Relaxed structures: Zr3Ta2AlC2

In Zr3Ta2AlC2, every Zr atom was replaced by Ti or Hf. Each began in the structure of Zr3Ta2AlC2, and the atoms and the lattice relaxed within its symmetry.

Zr3Ta2AlC2 (P3m1), relaxed in PBEsol:
{"group": "P3m1", "cell": {"a": 3.166, "c": 14.936}, "sites": [["Al", "1b", "1/3", "2/3", 0.7406], ["C", "1a", 0, 0, 0.5121], ["C", "1a", 0, 0, 0.987], ["Ta", "1b", "1/3", "2/3", 0.4314], ["Ta", "1c", "2/3", "1/3", 0.5929], ["Zr", "1b", "1/3", "2/3", 0.0758], ["Zr", "1c", "2/3", "1/3", 0.26], ["Zr", "1c", "2/3", "1/3", 0.9002]]}

Ti3Ta2AlC2 (P3m1), relaxed in PBEsol:
{"group": "P3m1", "cell": {"a": 3.034, "c": 14.136}, "sites": [["Al", "1b", "1/3", "2/3", 0.7535], ["C", "1a", 0, 0, 0.5052], ["C", "1a", 0, 0, 0.9932], ["Ta", "1b", "1/3", "2/3", 0.4155], ["Ta", "1c", "2/3", "1/3", 0.5946], ["Ti", "1b", "1/3", "2/3", 0.0778], ["Ti", "1c", "2/3", "1/3", 0.2471], ["Ti", "1c", "2/3", "1/3", 0.9132]]}

Hf3Ta2AlC2 (P3m1), relaxed in PBEsol:
{"group": "P3m1", "cell": {"a": 3.146, "c": 14.745}, "sites": [["Al", "1b", "1/3", "2/3", 0.7426], ["C", "1a", 0, 0, 0.5107], ["C", "1a", 0, 0, 0.9879], ["Hf", "1b", "1/3", "2/3", 0.0782], ["Hf", "1c", "2/3", "1/3", 0.2566], ["Hf", "1c", "2/3", "1/3", 0.9024], ["Ta", "1b", "1/3", "2/3", 0.4283], ["Ta", "1c", "2/3", "1/3", 0.5933]]}

Ti3Ta2AlC2 (P3m1), held on the lattice of Zr3Ta2AlC2, spin-polarized, relaxed in r2SCAN:
{"group": "P3m1", "cell": {"a": 3.193, "c": 15.026}, "sites": [["Al", "1b", "1/3", "2/3", 0.7488], ["C", "1a", 0, 0, 0.511], ["C", "1a", 0, 0, 0.9859], ["Ta", "1b", "1/3", "2/3", 0.4277], ["Ta", "1c", "2/3", "1/3", 0.5936], ["Ti", "1b", "1/3", "2/3", 0.0604], ["Ti", "1c", "2/3", "1/3", 0.2633], ["Ti", "1c", "2/3", "1/3", 0.9092]]}

Ti3Ta2AlC2 (P3m1), held on the lattice of Zr3Ta2AlC2, spin-polarized, relaxed in PBEsol:
{"group": "P3m1", "cell": {"a": 3.166, "c": 14.936}, "sites": [["Al", "1b", "1/3", "2/3", 0.7489], ["C", "1a", 0, 0, 0.5085], ["C", "1a", 0, 0, 0.9891], ["Ta", "1b", "1/3", "2/3", 0.4248], ["Ta", "1c", "2/3", "1/3", 0.5915], ["Ti", "1b", "1/3", "2/3", 0.065], ["Ti", "1c", "2/3", "1/3", 0.2594], ["Ti", "1c", "2/3", "1/3", 0.9128]]}
